Relaxed structures: Cs2AgBiF6

In Cs2AgBiF6, one Ag atom in 4 was replaced by Zn, In or Pb. All runs used one cell of 40 atoms, in which the atoms and the lattice relaxed.

Zn substituting for Ag in Cs2AgBiF6 (Fm-3m), 1 in 4, relaxed in PBEsol (GPAW):
{"group": "R3", "cell": {"a": 13.127, "c": 16.09}, "sites": [["Ag", "9b", 0.0001, 0.5, 0.5012], ["Bi", "3a", 0, 0, 0.0026], ["Bi", "9b", 0.1689, 0.3378, 0.3322], ["Cs", "3a", 0, 0, 0.2538], ["Cs", "3a", 0, 0, 0.7552], ["Cs", "9b", 0.1676, 0.3353, 0.0823], ["Cs", "9b", 0.1684, 0.8316, 0.5824], ["F", "9b", 0.0042, 0.7514, 0.255], ["F", "9b", 0.0046, 0.2521, 0.2546], ["F", "9b", 0.0792, 0.16, 0.9199], ["F", "9b", 0.0863, 0.4137, 0.4157], ["F", "9b", 0.0875, 0.6732, 0.4162], ["F", "9b", 0.0881, 0.9117, 0.4122], ["F", "9b", 0.1577, 0.0788, 0.5781], ["F", "9b", 0.1633, 0.0825, 0.0813], ["Zn", "3a", 0, 0, 0.5071]]}

In substituting for Ag in Cs2AgBiF6 (Fm-3m), 1 in 4, relaxed in PBEsol (GPAW):
40
Lattice="9.3464 0.0258 -0.0347 -0.0258 -9.3989 -0.0484 0.0347 -0.0484 -9.3999" pbc="T T T"
Ag 4.677 -9.432 -9.46
Bi 9.35 -9.419 -9.477
Ag 9.363 -4.719 -9.453
F 7.095 -9.393 -9.446
Bi 4.689 -4.732 -9.436
F 9.343 -2.28 -9.421
F 4.671 -6.995 -9.266
F 2.444 -4.686 -9.072
F 0.027 -9.429 -7.182
Cs 2.322 -7.179 -7.19
Cs 7.072 -7.09 -7.2
F 5.101 -4.538 -7.241
Cs 2.343 -2.361 -7.072
Cs 7.096 -2.291 -7.102
F 9.013 -4.692 -7.005
F 4.649 -0.196 -6.973
F 2.177 -5.082 -5.107
F 5.087 -7.215 -4.942
Bi 4.659 -9.407 -4.76
Ag 9.332 -9.395 -4.777
Bi 9.345 -4.695 -4.753
F 0.327 -2.469 -4.753
F 2.413 -9.054 -4.747
F 9.017 -6.947 -4.718
In 4.672 -4.708 -4.736
F 6.931 -0.362 -4.724
F 4.257 -2.201 -4.529
F 7.167 -4.334 -4.364
F 4.696 -9.22 -2.498
F 0.331 -4.723 -2.467
Cs 2.248 -7.125 -2.369
Cs 7.001 -7.055 -2.4
Cs 2.272 -2.326 -2.271
Cs 7.022 -2.237 -2.282
F 9.317 0.013 -2.289
F 4.243 -4.878 -2.23
F 6.9 -4.73 -0.399
F 4.674 -2.421 -0.205
F 0.001 -7.136 -0.05
F 2.249 -0.023 -0.025

Pb substituting for Ag in Cs2AgBiF6 (Fm-3m), 1 in 4, spin-polarized, relaxed in PBEsol (GPAW):
{"group": "Pm-3m", "cell": {"a": 9.423}, "sites": [["Ag", "3d", 0, 0, 0.5], ["Bi", "1a", 0, 0, 0], ["Bi", "3c", 0, 0.5, 0.5], ["Cs", "8g", 0.241, 0.241, 0.241], ["F", "6e", 0, 0, 0.2406], ["F", "6f", 0.2438, 0.5, 0.5], ["F", "12h", 0, 0.2604, 0.5], ["Pb", "1b", 0.5, 0.5, 0.5]]}
